Relaxed structures: Nb2MoS2Se4

In Nb2MoS2Se4, every Nb atom was replaced by Ti, Sn or Ta. Each began in the structure of Nb2MoS2Se4, and the atoms and the lattice relaxed within its symmetry.

Nb2MoS2Se4 (P3m1), unstable to distortion according to a learned potential, relaxed in r2SCAN+rVV10 (VASP):
{"group": "P3m1", "cell": {"a": 3.363, "c": 19.698}, "sites": [["Mo", "1a", 0, 0, 0.6525], ["Nb", "1a", 0, 0, 0.9997], ["Nb", "1b", "1/3", "2/3", 0.3326], ["S", "1b", "1/3", "2/3", 0.5763], ["S", "1b", "1/3", "2/3", 0.7286], ["Se", "1a", 0, 0, 0.2464], ["Se", "1a", 0, 0, 0.4188], ["Se", "1b", "1/3", "2/3", 0.0859], ["Se", "1b", "1/3", "2/3", 0.9134]]}

Nb2MoS2Se4 (P3m1), unstable to distortion according to a learned potential, relaxed in vdW-DF2 (VASP):
{"group": "P3m1", "cell": {"a": 3.486, "c": 20.374}, "sites": [["Mo", "1a", 0, 0, 0.655], ["Nb", "1a", 0, 0, 0.9966], ["Nb", "1b", "1/3", "2/3", 0.3331], ["S", "1b", "1/3", "2/3", 0.5799], ["S", "1b", "1/3", "2/3", 0.7301], ["Se", "1a", 0, 0, 0.2479], ["Se", "1a", 0, 0, 0.4182], ["Se", "1b", "1/3", "2/3", 0.0818], ["Se", "1b", "1/3", "2/3", 0.9115]]}

Ti2MoS2Se4 (P3m1), unstable to distortion according to a learned potential, relaxed in rev-vdW-DF2 (VASP):
{"group": "P3m1", "cell": {"a": 3.354, "c": 19.412}, "sites": [["Mo", "1a", 0, 0, 0.6529], ["S", "1b", "1/3", "2/3", 0.575], ["S", "1b", "1/3", "2/3", 0.7306], ["Se", "1a", 0, 0, 0.2474], ["Se", "1a", 0, 0, 0.4173], ["Se", "1b", "1/3", "2/3", 0.0846], ["Se", "1b", "1/3", "2/3", 0.9146], ["Ti", "1a", 0, 0, 0.9995], ["Ti", "1b", "1/3", "2/3", 0.3322]]}

Ti2MoS2Se4 (P3m1), unstable to distortion according to a learned potential, relaxed in vdW-DF2 (VASP):
{"group": "P3m1", "cell": {"a": 3.492, "c": 20.201}, "sites": [["Mo", "1a", 0, 0, 0.655], ["S", "1b", "1/3", "2/3", 0.5793], ["S", "1b", "1/3", "2/3", 0.7306], ["Se", "1a", 0, 0, 0.2505], ["Se", "1a", 0, 0, 0.415], ["Se", "1b", "1/3", "2/3", 0.0793], ["Se", "1b", "1/3", "2/3", 0.9147], ["Ti", "1a", 0, 0, 0.9969], ["Ti", "1b", "1/3", "2/3", 0.3327]]}

Sn2MoS2Se4 (P3m1), unstable to distortion according to a learned potential, relaxed in r2SCAN+rVV10 (VASP):
{"group": "P3m1", "cell": {"a": 3.563, "c": 19.233}, "sites": [["Mo", "1a", 0, 0, 0.6509], ["S", "1b", "1/3", "2/3", 0.5759], ["S", "1b", "1/3", "2/3", 0.726], ["Se", "1a", 0, 0, 0.24], ["Se", "1a", 0, 0, 0.4213], ["Se", "1b", "1/3", "2/3", 0.0938], ["Se", "1b", "1/3", "2/3", 0.9123], ["Sn", "1a", 0, 0, 0.0028], ["Sn", "1b", "1/3", "2/3", 0.331]]}

Sn2MoS2Se4 (P3m1), unstable to distortion according to a learned potential, relaxed in rev-vdW-DF2 (VASP):
{"group": "P3m1", "cell": {"a": 3.569, "c": 18.833}, "sites": [["Mo", "1a", 0, 0, 0.6522], ["S", "1b", "1/3", "2/3", 0.5754], ["S", "1b", "1/3", "2/3", 0.7291], ["Se", "1a", 0, 0, 0.2305], ["Se", "1a", 0, 0, 0.4215], ["Se", "1b", "1/3", "2/3", 0.1022], ["Se", "1b", "1/3", "2/3", 0.9106], ["Sn", "1a", 0, 0, 0.0047], ["Sn", "1b", "1/3", "2/3", 0.3279]]}

Sn2MoS2Se4 (P3m1), unstable to distortion according to a learned potential, relaxed in vdW-DF2 (VASP):
{"group": "P3m1", "cell": {"a": 3.724, "c": 19.777}, "sites": [["Mo", "1a", 0, 0, 0.6542], ["S", "1b", "1/3", "2/3", 0.58], ["S", "1b", "1/3", "2/3", 0.7285], ["Se", "1a", 0, 0, 0.2362], ["Se", "1a", 0, 0, 0.4215], ["Se", "1b", "1/3", "2/3", 0.0946], ["Se", "1b", "1/3", "2/3", 0.9085], ["Sn", "1a", 0, 0, 0.001], ["Sn", "1b", "1/3", "2/3", 0.3296]]}

Ta2MoS2Se4 (P3m1), unstable to distortion according to a learned potential, relaxed in r2SCAN+rVV10 (VASP) (doubtful: two programs disagree under rev-vdW-DF2):
{"group": "P3m1", "cell": {"a": 3.364, "c": 19.74}, "sites": [["Mo", "1a", 0, 0, 0.6524], ["S", "1b", "1/3", "2/3", 0.5763], ["S", "1b", "1/3", "2/3", 0.7284], ["Se", "1a", 0, 0, 0.2469], ["Se", "1a", 0, 0, 0.4184], ["Se", "1b", "1/3", "2/3", 0.0854], ["Se", "1b", "1/3", "2/3", 0.9139], ["Ta", "1a", 0, 0, 0.9997], ["Ta", "1b", "1/3", "2/3", 0.3326]]}

Ti2MoS2Se4 (P3m1), held on the lattice of Nb2MoS2Se4, relaxed in r2SCAN+rVV10 (VASP):
{"group": "P3m1", "cell": {"a": 3.363, "c": 19.699}, "sites": [["Mo", "1a", 0, 0, 0.6525], ["S", "1b", "1/3", "2/3", 0.5763], ["S", "1b", "1/3", "2/3", 0.7287], ["Se", "1a", 0, 0, 0.2497], ["Se", "1a", 0, 0, 0.4156], ["Se", "1b", "1/3", "2/3", 0.0826], ["Se", "1b", "1/3", "2/3", 0.9166], ["Ti", "1a", 0, 0, 0.9996], ["Ti", "1b", "1/3", "2/3", 0.3326]]}

Ti2MoS2Se4 (P3m1), held on the lattice of Nb2MoS2Se4, relaxed in rev-vdW-DF2 (VASP):
{"group": "P3m1", "cell": {"a": 3.349, "c": 19.583}, "sites": [["Mo", "1a", 0, 0, 0.6527], ["S", "1b", "1/3", "2/3", 0.5753], ["S", "1b", "1/3", "2/3", 0.7299], ["Se", "1a", 0, 0, 0.248], ["Se", "1a", 0, 0, 0.4168], ["Se", "1b", "1/3", "2/3", 0.0841], ["Se", "1b", "1/3", "2/3", 0.9153], ["Ti", "1a", 0, 0, 0.9997], ["Ti", "1b", "1/3", "2/3", 0.3323]]}

Ti2MoS2Se4 (P3m1), held on the lattice of Nb2MoS2Se4, relaxed in vdW-DF2 (VASP):
{"group": "P3m1", "cell": {"a": 3.486, "c": 20.375}, "sites": [["Mo", "1a", 0, 0, 0.655], ["S", "1b", "1/3", "2/3", 0.5798], ["S", "1b", "1/3", "2/3", 0.7301], ["Se", "1a", 0, 0, 0.2511], ["Se", "1a", 0, 0, 0.4145], ["Se", "1b", "1/3", "2/3", 0.0786], ["Se", "1b", "1/3", "2/3", 0.9152], ["Ti", "1a", 0, 0, 0.9969], ["Ti", "1b", "1/3", "2/3", 0.3328]]}
